Relaxed structures: Fe2C

The outermost plane of Fe on both faces of a (010) film of Fe2C was replaced by Cr, Mn or Ni. The film has 24 atoms in its cell. They relaxed, at the in-plane lattice that an earlier step gave it.

A (010) film of Fe2C, about 10 Å thick, spin-polarized, relaxed in PBEsol:
24
Lattice="4.8417 0 0 0 4.4406 0 0 0 22.3314" pbc="T T F"
C 1.21 3.778 6.619
Fe 3.631 2.43 6.989
Fe 0.004 0.282 7.552
Fe 2.416 0.282 7.552
Fe 1.21 2.541 8.038
C 3.631 3.638 8.501
C 1.21 0.818 8.919
Fe 3.631 1.872 9.304
Fe 2.425 4.156 9.959
Fe 4.837 4.156 9.959
Fe 1.21 1.863 10.563
C 3.631 0.837 10.976
C 1.21 3.603 11.355
Fe 3.631 2.578 11.768
Fe 0.005 0.285 12.372
Fe 2.416 0.285 12.372
Fe 1.21 2.569 13.028
C 3.631 3.623 13.412
C 1.21 0.802 13.83
Fe 3.631 1.9 14.294
Fe 2.425 4.159 14.78
Fe 4.837 4.159 14.78
Fe 1.21 2.01 15.342
C 3.631 0.663 15.712

A (010) film of Fe2C, about 10 Å thick, spin-polarized, relaxed in r2SCAN (doubtful):
24
Lattice="4.8417 0 0 0 4.4406 0 0 0 22.3314" pbc="T T F"
C 1.21 3.724 6.541
Fe 3.631 2.442 6.821
Fe 0.017 0.323 7.449
Fe 2.404 0.323 7.449
Fe 1.21 2.574 8.071
C 3.631 3.675 8.409
C 1.21 0.815 8.877
Fe 3.631 1.897 9.238
Fe 2.424 4.112 9.924
Fe 4.839 4.112 9.924
Fe 1.21 1.867 10.58
C 3.631 0.819 10.939
C 1.21 3.622 11.393
Fe 3.631 2.574 11.752
Fe 0.003 0.328 12.408
Fe 2.418 0.328 12.408
Fe 1.21 2.543 13.094
C 3.631 3.626 13.454
C 1.21 0.766 13.922
Fe 3.631 1.866 14.26
Fe 2.438 4.117 14.882
Fe 4.825 4.117 14.882
Fe 1.21 1.999 15.51
C 3.631 0.717 15.79

A (010) film of Fe2C, about 10 Å thick, with Cr for the outermost Fe, spin-polarized, relaxed in PBEsol:
24
Lattice="4.8417 0 0 0 4.4406 0 0 0 22.0932" pbc="T T F"
C 1.21 3.715 6.528
Cr 3.631 2.466 6.729
Fe 0.016 0.292 7.435
Fe 2.405 0.292 7.435
Fe 1.21 2.549 8.001
C 3.631 3.619 8.346
C 1.21 0.819 8.802
Fe 3.631 1.881 9.192
Fe 2.426 4.148 9.839
Fe 4.836 4.148 9.839
Fe 1.21 1.854 10.477
C 3.631 0.834 10.853
C 1.21 3.607 11.24
Fe 3.631 2.587 11.616
Fe 0.006 0.292 12.254
Fe 2.415 0.292 12.254
Fe 1.21 2.56 12.902
C 3.631 3.622 13.291
C 1.21 0.821 13.748
Fe 3.631 1.892 14.093
Fe 2.437 4.148 14.658
Fe 4.826 4.148 14.658
Cr 1.21 1.974 15.364
C 3.631 0.726 15.565

A (010) film of Fe2C, about 10 Å thick, with Cr for the outermost Fe, spin-polarized, relaxed in r2SCAN (doubtful):
24
Lattice="4.8417 0 0 0 4.4406 0 0 0 22.0932" pbc="T T F"
Cr 3.631 2.613 6.442
C 1.21 3.694 6.446
Fe 0.015 0.377 7.357
Fe 2.406 0.377 7.357
Fe 1.21 2.615 7.995
C 3.631 3.611 8.238
C 1.21 0.834 8.787
Fe 3.631 1.883 9.097
Fe 2.426 4.083 9.811
Fe 4.836 4.083 9.811
Fe 1.21 1.868 10.469
C 3.631 0.827 10.807
C 1.21 3.614 11.286
Fe 3.631 2.573 11.624
Fe 0.006 0.358 12.282
Fe 2.415 0.358 12.282
Fe 1.21 2.557 12.996
C 3.631 3.607 13.306
C 1.21 0.829 13.855
Fe 3.631 1.825 14.099
Fe 2.436 4.064 14.736
Fe 4.827 4.064 14.736
C 3.631 0.747 15.647
Cr 1.21 1.828 15.652

A (010) film of Fe2C, about 10 Å thick, with Mn for the outermost Fe, spin-polarized, relaxed in PBEsol:
24
Lattice="4.8417 0 0 0 4.4406 0 0 0 22.0932" pbc="T T F"
C 1.21 3.698 6.531
Mn 3.631 2.47 6.709
Fe 0.013 0.259 7.435
Fe 2.408 0.259 7.435
Fe 1.21 2.558 8.029
C 3.631 3.623 8.372
C 1.21 0.82 8.794
Fe 3.631 1.871 9.164
Fe 2.425 4.153 9.841
Fe 4.837 4.153 9.841
Fe 1.21 1.855 10.482
C 3.631 0.837 10.852
C 1.21 3.603 11.242
Fe 3.631 2.586 11.611
Fe 0.004 0.287 12.253
Fe 2.416 0.287 12.253
Fe 1.21 2.57 12.929
C 3.631 3.621 13.299
C 1.21 0.818 13.721
Fe 3.631 1.883 14.065
Fe 2.434 4.181 14.658
Fe 4.828 4.181 14.658
Mn 1.21 1.971 15.384
C 3.631 0.742 15.563

A (010) film of Fe2C, about 10 Å thick, with Mn for the outermost Fe, spin-polarized, relaxed in r2SCAN (doubtful):
24
Lattice="4.8417 0 0 0 4.4406 0 0 0 22.0932" pbc="T T F"
C 1.21 3.68 6.442
Mn 3.631 2.526 6.479
Fe 0.018 0.325 7.35
Fe 2.403 0.325 7.35
Fe 1.21 2.586 7.998
C 3.631 3.636 8.295
C 1.21 0.814 8.77
Fe 3.631 1.885 9.095
Fe 2.426 4.093 9.816
Fe 4.836 4.093 9.816
Fe 1.21 1.857 10.465
C 3.631 0.833 10.802
C 1.21 3.608 11.291
Fe 3.631 2.583 11.628
Fe 0.005 0.347 12.277
Fe 2.416 0.347 12.277
Fe 1.21 2.555 12.998
C 3.631 3.627 13.323
C 1.21 0.804 13.798
Fe 3.631 1.854 14.096
Fe 2.438 4.116 14.743
Fe 4.824 4.116 14.743
Mn 1.21 1.915 15.614
C 3.631 0.761 15.652

A (010) film of Fe2C, about 10 Å thick, with Ni for the outermost Fe, spin-polarized, relaxed in PBEsol:
24
Lattice="4.8417 0 0 0 4.4406 0 0 0 22.0932" pbc="T T F"
C 1.21 3.808 6.531
Ni 3.631 2.498 6.905
Fe 2.432 0.32 7.432
Fe 4.83 0.32 7.432
Fe 1.21 2.549 7.906
C 3.631 3.618 8.374
C 1.21 0.814 8.804
Fe 3.631 1.885 9.239
Fe 2.426 4.146 9.838
Fe 4.837 4.146 9.838
Fe 1.21 1.86 10.443
C 3.631 0.83 10.854
C 1.21 3.611 11.239
Fe 3.631 2.58 11.65
Fe 0.005 0.294 12.255
Fe 2.416 0.294 12.255
Fe 1.21 2.556 12.855
C 3.631 3.626 13.29
C 1.21 0.823 13.72
Fe 3.631 1.892 14.187
Fe 0.011 4.12 14.661
Fe 2.409 4.12 14.661
Ni 1.21 1.943 15.188
C 3.631 0.633 15.562

A (010) film of Fe2C, about 10 Å thick, with Ni for the outermost Fe, spin-polarized, relaxed in r2SCAN (doubtful):
24
Lattice="4.8417 0 0 0 4.4406 0 0 0 22.0932" pbc="T T F"
C 1.21 3.826 6.432
Ni 3.631 2.585 6.792
Fe 0.001 0.416 7.346
Fe 2.42 0.416 7.346
Fe 1.21 2.604 7.878
C 3.631 3.682 8.266
C 1.21 0.845 8.79
Fe 3.631 1.89 9.143
Fe 0 4.1 9.802
Fe 2.421 4.1 9.802
Fe 1.21 1.879 10.469
C 3.631 0.809 10.819
C 1.21 3.631 11.274
Fe 3.631 2.561 11.624
Fe 0 0.34 12.291
Fe 2.421 0.34 12.291
Fe 1.21 2.55 12.95
C 3.631 3.595 13.303
C 1.21 0.759 13.827
Fe 3.631 1.837 14.215
Fe 2.422 4.024 14.747
Fe 4.841 4.024 14.747
Ni 1.21 1.856 15.301
C 3.631 0.615 15.661
